Relaxed structures: La2CuO4

In La2CuO4, every La atom was replaced by Sc, Ce or Lu. Each began in the structure of La2CuO4, and the atoms and the lattice relaxed within its symmetry.

La2CuO4 (I4/mmm), relaxed in r2SCAN-L (VASP):
{"group": "I4/mmm", "cell": {"a": 3.998, "c": 12.58}, "sites": [["Cu", "2a", 0, 0, 0], ["La", "4e", 0, 0, 0.3516], ["O", "4c", 0, 0.5, 0], ["O", "4d", 0, 0.5, 0.25]]}

La2CuO4 (I4/mmm), relaxed in HSE06 (our DFT code):
{"group": "I4/mmm", "cell": {"a": 3.992, "c": 12.567}, "sites": [["Cu", "2a", 0, 0, 0], ["La", "4e", 0, 0, 0.3512], ["O", "4c", 0, 0.5, 0], ["O", "4d", 0, 0.5, 0.25]]}

Sc2CuO4 (I4/mmm), unstable to distortion according to a learned potential, relaxed in r2SCAN (VASP):
{"group": "I4/mmm", "cell": {"a": 3.707, "c": 10.849}, "sites": [["Cu", "2a", 0, 0, 0], ["O", "4c", 0, 0.5, 0], ["O", "4d", 0, 0.5, 0.25], ["Sc", "4e", 0, 0, 0.3457]]}

Sc2CuO4 (I4/mmm), unstable to distortion according to a learned potential, relaxed in HSE06 (our DFT code):
{"group": "I4/mmm", "cell": {"a": 3.697, "c": 10.823}, "sites": [["Cu", "2a", 0, 0, 0], ["O", "4c", 0, 0.5, 0], ["O", "4d", 0, 0.5, 0.25], ["Sc", "4e", 0, 0, 0.345]]}

Ce2CuO4 (I4/mmm), spin-polarized, relaxed in r2SCAN (VASP):
{"group": "I4/mmm", "cell": {"a": 3.967, "c": 11.866}, "sites": [["Ce", "4e", 0, 0, 0.3565], ["Cu", "2a", 0, 0, 0], ["O", "4c", 0, 0.5, 0], ["O", "4d", 0, 0.5, 0.25]]}

Lu2CuO4 (I4/mmm), unstable to distortion according to a learned potential, relaxed in PBEsol (our DFT code):
{"group": "I4/mmm", "cell": {"a": 3.783, "c": 11.324}, "sites": [["Cu", "2a", 0, 0, 0], ["Lu", "4e", 0, 0, 0.3478], ["O", "4c", 0, 0.5, 0], ["O", "4d", 0, 0.5, 0.25]]}

Lu2CuO4 (I4/mmm), unstable to distortion according to a learned potential, relaxed in r2SCAN (VASP):
{"group": "I4/mmm", "cell": {"a": 3.808, "c": 11.393}, "sites": [["Cu", "2a", 0, 0, 0], ["Lu", "4e", 0, 0, 0.3482], ["O", "4c", 0, 0.5, 0], ["O", "4d", 0, 0.5, 0.25]]}

Lu2CuO4 (I4/mmm), unstable to distortion according to a learned potential, relaxed in r2SCAN-L (VASP):
{"group": "I4/mmm", "cell": {"a": 3.816, "c": 11.401}, "sites": [["Cu", "2a", 0, 0, 0], ["Lu", "4e", 0, 0, 0.3479], ["O", "4c", 0, 0.5, 0], ["O", "4d", 0, 0.5, 0.25]]}

Lu2CuO4 (I4/mmm), unstable to distortion according to a learned potential, relaxed in HSE06 (our DFT code):
{"group": "I4/mmm", "cell": {"a": 3.807, "c": 11.409}, "sites": [["Cu", "2a", 0, 0, 0], ["Lu", "4e", 0, 0, 0.3477], ["O", "4c", 0, 0.5, 0], ["O", "4d", 0, 0.5, 0.25]]}

Lu2CuO4 (I4/mmm), held on the lattice of La2CuO4, relaxed in PBEsol (our DFT code):
{"group": "I4/mmm", "cell": {"a": 3.959, "c": 12.513}, "sites": [["Cu", "2a", 0, 0, 0], ["Lu", "4e", 0, 0, 0.3415], ["O", "4c", 0, 0.5, 0], ["O", "4d", 0, 0.5, 0.25]]}

Lu2CuO4 (I4/mmm), held on the lattice of La2CuO4, relaxed in r2SCAN (VASP):
{"group": "I4/mmm", "cell": {"a": 3.992, "c": 12.598}, "sites": [["Cu", "2a", 0, 0, 0], ["Lu", "4e", 0, 0, 0.3419], ["O", "4c", 0, 0.5, 0], ["O", "4d", 0, 0.5, 0.25]]}

Lu2CuO4 (I4/mmm), held on the lattice of La2CuO4, relaxed in HSE06 (our DFT code):
{"group": "I4/mmm", "cell": {"a": 3.992, "c": 12.568}, "sites": [["Cu", "2a", 0, 0, 0], ["Lu", "4e", 0, 0, 0.3417], ["O", "4c", 0, 0.5, 0], ["O", "4d", 0, 0.5, 0.25]]}
